Magnetic moments of Y3Ni6Ga2 (Im-3m)

The starting structure is Materials Project mp-1191954.

Method
VASP relaxed the atoms and the lattice in PBE, with PBE PAW potentials (Ni_pv, Ga_d, Y_sv), a 520 eV cutoff, Gaussian smearing of 0.1 eV and 4×4×4 k-points along the computed cell's own vectors. The spins are collinear and spin–orbit coupling is left out, so no moment has an orbital part. An atom's moment is the part within a sphere round it, so the atoms' moments needn't add up to the cell's.

Computing times, on virtual CPUs of a shared server
Method | k-points | Work | Runs | Total CPU time
PBE (VASP) | 4×4×4 | 1 cell of 22 atoms, relaxed | 3 | 4.8 h
A total includes any relaxation, mostly from another method's geometry, and further runs for band edges, spin states, other properties or references, whose cells and meshes can differ.

The PBE formation energy is against the pure elements, each relaxed by the same method, and has no fitted corrections. In a test on known compounds, such values lay typically 0.05 eV per atom from measured enthalpies, and over 0.18 in one case of ten. It doesn't show whether the crystal is stable against other compounds.

Structure
The crystal is cubic (Im-3m). Its 22-atom cell in extended XYZ format, in Å:
22
Lattice="-4.4454 4.4454 4.4454 4.4454 -4.4454 4.4454 4.4454 4.4454 -4.4454" pbc="T T T"
Ni 2.989 2.989 0
Ni -1.457 4.445 1.457
Ni 4.445 -1.457 1.457
Ni -1.457 1.457 4.445
Ni 2.989 0 2.989
Ni 4.445 1.457 -1.457
Ni 1.457 -1.457 4.445
Ni 1.457 4.445 -1.457
Ni 0 2.989 2.989
Ni 1.457 1.457 4.445
Ni 1.457 4.445 1.457
Ni 4.445 1.457 1.457
Ga 2.223 2.223 -2.223
Ga 2.223 -2.223 2.223
Ga -2.223 2.223 2.223
Ga 2.223 2.223 2.223
Y 0 0 6.307
Y 0 2.583 0
Y 2.583 0 0
Y 0 0 2.583
Y 0 6.307 0
Y 6.307 0 0

Spin moments in μB, in the same order of atoms:
PBE: 0.00 0.00 0.00 0.00 0.00 0.00 0.00 0.00 0.00 0.00 0.00 0.00 0.00 0.00 0.00 0.00 0.00 0.00 0.00 0.00 0.00 0.00

Results
Property | Method and value
Net spin moment of the 22-atom cell | PBE gives 0.00 μB
Formation energy | PBE gives −0.548 eV/atom
Volume | PBE gives 15.97 Å³ per atom

In PBE the state given has no atom with a moment of 0.1 μB or more, and no gap or one of under 0.1 eV. Its spins started with sizes of 1.5 μB on Ni. The crystal was first relaxed from a start with parallel spins, and two other patterns of signs were then tried at that geometry. Both ended with much the same moments as the first. An order that wasn't tried may lie lower. The relaxation kept the symmetry of the atoms and their starting spins. Any distortions of under 0.02 Å were then averaged out.